Relaxed structures: MgCdHgS3

One point defect at a time was put into MgCdHgS3: Cd-on-Mg antisite (site 2 of 2); Hg vacancy (site 2 of 2). The perfect cell has 24 atoms. Its lattice was held, and the atoms relaxed.

MgCdHgS3 (Cm), relaxed in r2SCAN:
{"group": "Cm", "cell": {"a": 21.375, "b": 4.131, "c": 6.707, "beta": 90.07}, "sites": [["Cd", "2a", 0.1104, 0, 0.996], ["Cd", "2a", 0.4456, 0, 0.0003], ["Hg", "2a", 0.2759, 0.5, 0.9959], ["Hg", "2a", 0.3885, 0.5, 0.5022], ["Mg", "2a", 0.0581, 0.5, 0.5011], ["Mg", "2a", 0.2211, 0, 0.5026], ["S", "2a", 0.0566, 0.5, 0.1347], ["S", "2a", 0.1112, 0, 0.6153], ["S", "2a", 0.2208, 0, 0.1362], ["S", "2a", 0.2735, 0.5, 0.6136], ["S", "2a", 0.3888, 0.5, 0.1189], ["S", "2a", 0.4493, 0, 0.6213]]}

MgCdHgS3 (Cm), relaxed in PBEsol:
{"group": "Cm", "cell": {"a": 21.219, "b": 4.109, "c": 6.656, "beta": 90.04}, "sites": [["Cd", "2a", 0.1102, 0, 0.9963], ["Cd", "2a", 0.4453, 0, 0.0004], ["Hg", "2a", 0.2758, 0.5, 0.9965], ["Hg", "2a", 0.3889, 0.5, 0.5012], ["Mg", "2a", 0.0577, 0.5, 0.5016], ["Mg", "2a", 0.2216, 0, 0.5031], ["S", "2a", 0.0564, 0.5, 0.1325], ["S", "2a", 0.1111, 0, 0.6165], ["S", "2a", 0.2208, 0, 0.134], ["S", "2a", 0.2744, 0.5, 0.6149], ["S", "2a", 0.3888, 0.5, 0.119], ["S", "2a", 0.4484, 0, 0.6218]]}

MgCdHgS3 (Cm), relaxed in r2SCAN+D4:
{"group": "Cm", "cell": {"a": 21.292, "b": 4.116, "c": 6.683, "beta": 90.08}, "sites": [["Cd", "2a", 0.1103, 0, 0.9958], ["Cd", "2a", 0.4456, 0, 0.0003], ["Hg", "2a", 0.2758, 0.5, 0.9956], ["Hg", "2a", 0.3885, 0.5, 0.5022], ["Mg", "2a", 0.0581, 0.5, 0.5012], ["Mg", "2a", 0.2211, 0, 0.5027], ["S", "2a", 0.0566, 0.5, 0.135], ["S", "2a", 0.1112, 0, 0.6152], ["S", "2a", 0.2207, 0, 0.1365], ["S", "2a", 0.2734, 0.5, 0.6134], ["S", "2a", 0.3888, 0.5, 0.1189], ["S", "2a", 0.4494, 0, 0.6212]]}

A neutral Cd-on-Mg antisite (site 2 of 2) in MgCdHgS3 (Cm), 24-atom cell, relaxed in r2SCAN:
24
Lattice="0.0044 -4.1314 6.7067 -0.0044 -4.1314 -6.7067 10.6876 2.0657 0.007" pbc="T T T"
S 2.359 -4.132 -5.899
Hg 2.346 -4.136 -3.334
Mg 9.454 -4.137 -3.343
Cd 5.977 -2.067 -3.335
S 4.795 -4.179 -2.578
S 1.073 -6.206 -2.53
S 1.088 -2.057 -2.534
S 8.396 -2.064 -2.537
Cd 1.16 -6.197 0.006
Cd 8.349 -6.196 -0.049
Hg 4.773 -4.121 -0.021
Cd 1.157 -2.065 0.004
Cd 8.338 -2.067 0.006
Hg 4.772 -0.011 -0.006
S 5.98 -6.195 0.836
S 2.365 -4.13 0.802
S 9.481 -4.14 0.916
S 5.969 -2.068 0.909
S 9.479 0.009 0.913
Hg 2.377 -4.126 3.366
Mg 9.466 -4.125 3.366
Mg 5.967 -2.066 3.365
S 4.81 -4.084 4.139
S 8.318 -2.066 4.11

A neutral Cd-on-Mg antisite (site 2 of 2) in MgCdHgS3 (Cm), 24-atom cell, relaxed in PBEsol:
24
Lattice="0.0024 -4.1094 6.656 -0.0024 -4.1094 -6.656 10.6095 2.0547 0.0038" pbc="T T T"
S 2.345 -4.11 -5.857
Hg 2.329 -4.112 -3.317
Mg 9.391 -4.114 -3.318
Cd 5.931 -2.056 -3.314
S 4.75 -4.142 -2.554
S 1.088 -6.169 -2.508
S 8.324 -2.054 -2.514
S 1.099 -2.049 -2.511
Cd 1.156 -6.164 0.006
Cd 8.286 -6.163 -0.046
Hg 4.74 -4.1 -0.019
Cd 1.154 -2.055 0.005
Cd 8.276 -2.056 0.006
Hg 4.74 -0.011 -0.009
S 5.932 -6.163 0.825
S 2.348 -4.108 0.796
S 9.413 -4.118 0.892
S 5.922 -2.057 0.89
S 9.411 0.008 0.889
Hg 2.349 -4.106 3.336
Mg 9.399 -4.104 3.341
Mg 5.911 -2.055 3.344
S 4.761 -4.077 4.11
S 8.256 -2.055 4.087

A neutral Cd-on-Mg antisite (site 2 of 2) in MgCdHgS3 (Cm), 24-atom cell, relaxed in r2SCAN+D4:
24
Lattice="0.0047 -4.116 6.6832 -0.0047 -4.116 -6.6832 10.6459 2.058 0.0075" pbc="T T T"
S 2.35 -4.117 -5.878
Hg 2.334 -4.121 -3.321
Mg 9.416 -4.121 -3.331
Cd 5.955 -2.059 -3.323
S 4.775 -4.164 -2.571
S 1.066 -6.183 -2.521
S 8.366 -2.057 -2.527
S 1.082 -2.048 -2.525
Cd 8.318 -6.172 -0.052
Cd 1.155 -6.174 0.005
Hg 4.755 -4.106 -0.024
Cd 1.152 -2.057 0.004
Cd 8.306 -2.06 0.007
Hg 4.754 -0.012 -0.006
S 5.957 -6.172 0.834
S 2.356 -4.115 0.799
S 9.444 -4.126 0.916
S 5.946 -2.061 0.909
S 9.441 0.01 0.912
Hg 2.369 -4.111 3.354
Mg 9.429 -4.109 3.356
Mg 5.944 -2.058 3.354
S 4.793 -4.068 4.125
S 8.285 -2.058 4.094

A neutral Hg vacancy (site 2 of 2) in MgCdHgS3 (Cm), 24-atom cell, spin-polarized, relaxed in r2SCAN:
23
Lattice="0.0044 -4.1314 6.7067 -0.0044 -4.1314 -6.7067 10.6876 2.0657 0.007" pbc="T T T"
S 2.355 -4.128 -5.641
Mg 9.442 -4.171 -3.314
Mg 5.981 -2.068 -3.342
S 4.809 -4.116 -2.735
S 8.355 -2.06 -2.581
S 1.078 -6.417 -2.489
S 1.073 -1.874 -2.476
Hg 4.795 -4.136 -0.285
Cd 1.207 -6.276 0.036
Cd 8.315 -6.195 -0.007
Cd 8.319 -2.059 -0.026
Cd 1.207 -1.984 0.051
Hg 4.645 0.008 0.084
S 2.41 -4.133 0.73
S 5.935 -6.158 0.888
S 9.49 -4.121 0.914
S 5.936 -2.097 0.866
S 9.484 -0.002 0.921
Hg 2.531 -4.161 3.258
Mg 5.917 -2.058 3.342
Mg 9.453 -4.086 3.384
S 8.251 -2.065 4.144
S 4.887 -4.138 4.19

A neutral Hg vacancy (site 2 of 2) in MgCdHgS3 (Cm), 24-atom cell, spin-polarized, relaxed in PBEsol (doubtful):
23
Lattice="0.0024 -4.1094 6.656 -0.0024 -4.1094 -6.656 10.6095 2.0547 0.0038" pbc="T T T"
S 2.303 -4.106 -5.705
Mg 9.443 -4.112 -3.283
Mg 5.885 -2.064 -3.28
S 4.754 -4.111 -2.625
S 8.266 -2.047 -2.559
S 1.183 -6.092 -2.548
S 1.192 -2.127 -2.544
Hg 4.72 -4.109 -0.18
Cd 1.209 -6.205 -0.057
Cd 1.209 -2.008 -0.053
Cd 8.268 -6.169 -0.014
Cd 8.256 -2.053 -0.028
Hg 4.614 0.001 0.052
S 2.37 -4.108 0.816
S 5.895 -6.151 0.878
S 9.438 -4.102 0.87
S 5.891 -2.069 0.879
S 9.438 -0.01 0.88
Hg 2.255 -4.107 3.387
Mg 9.463 -4.107 3.361
Mg 5.889 -2.047 3.379
S 4.747 -4.111 4.143
S 8.268 -2.064 4.108

A neutral Hg vacancy (site 2 of 2) in MgCdHgS3 (Cm), 24-atom cell, spin-polarized, relaxed in r2SCAN+D4:
23
Lattice="0.0047 -4.116 6.6832 -0.0047 -4.116 -6.6832 10.6459 2.058 0.0075" pbc="T T T"
S 2.323 -4.112 -5.605
Mg 9.423 -4.146 -3.303
Mg 5.945 -2.064 -3.323
S 4.771 -4.104 -2.724
S 8.315 -2.054 -2.576
S 1.104 -6.325 -2.502
S 1.094 -1.924 -2.488
Hg 4.778 -4.121 -0.279
Cd 1.208 -6.246 0.018
Cd 8.284 -6.175 -0.01
Cd 8.283 -2.051 -0.027
Cd 1.209 -1.983 0.033
Hg 4.603 0.006 0.091
S 2.405 -4.118 0.742
S 5.911 -6.139 0.888
S 9.456 -4.106 0.906
S 5.91 -2.088 0.871
S 9.452 -0.004 0.914
Hg 2.49 -4.141 3.275
Mg 5.897 -2.049 3.342
Mg 9.429 -4.082 3.37
S 8.237 -2.057 4.123
S 4.86 -4.122 4.184
